Relaxed structures: PbGeP2

In PbGeP2, every Pb atom was replaced by Be, Mg or Zn. Each began in the structure of PbGeP2, and the atoms and the lattice relaxed within its symmetry.

PbGeP2 (I-42d), unstable to distortion according to a learned potential, relaxed in LDA (GPAW):
{"group": "I-42d", "cell": {"a": 6.733, "c": 7.896}, "sites": [["Ge", "4b", 0, 0, 0.5], ["P", "8d", 0.1846, 0.75, 0.625], ["Pb", "4a", 0, 0, 0]]}

PbGeP2 (I-42d), unstable to distortion according to a learned potential, relaxed in MS-B86bl (VASP):
{"group": "I-42d", "cell": {"a": 6.782, "c": 8.394}, "sites": [["Ge", "4b", 0, 0, 0.5], ["P", "8d", 0.1775, 0.75, 0.625], ["Pb", "4a", 0, 0, 0]]}

MgGeP2 (I-42d), relaxed in r2SCAN (VASP):
{"group": "I-42d", "cell": {"a": 5.757, "c": 10.615}, "sites": [["Ge", "4b", 0, 0, 0.5], ["Mg", "4a", 0, 0, 0], ["P", "8d", 0.2199, 0.75, 0.625]]}

MgGeP2 (I-42d), relaxed in LDA (GPAW):
{"group": "I-42d", "cell": {"a": 5.717, "c": 10.513}, "sites": [["Ge", "4b", 0, 0, 0.5], ["Mg", "4a", 0, 0, 0], ["P", "8d", 0.2217, 0.75, 0.625]]}

MgGeP2 (I-42d), relaxed in MS-B86bl (VASP):
{"group": "I-42d", "cell": {"a": 5.786, "c": 10.705}, "sites": [["Ge", "4b", 0, 0, 0.5], ["Mg", "4a", 0, 0, 0], ["P", "8d", 0.2185, 0.75, 0.625]]}
